Relaxed structures: CdHgTe2

In CdHgTe2, every Te atom was replaced by S or Se. Each began in the structure of CdHgTe2, and the atoms and the lattice relaxed within its symmetry.

CdHgTe2 (R3m), relaxed in LDA (GPAW):
{"group": "R3m", "cell": {"a": 4.536, "c": 22.171}, "sites": [["Cd", "3a", 0, 0, 0.0003], ["Hg", "3a", 0, 0, 0.4999], ["Te", "3a", 0, 0, 0.3743], ["Te", "3a", 0, 0, 0.8754]]}
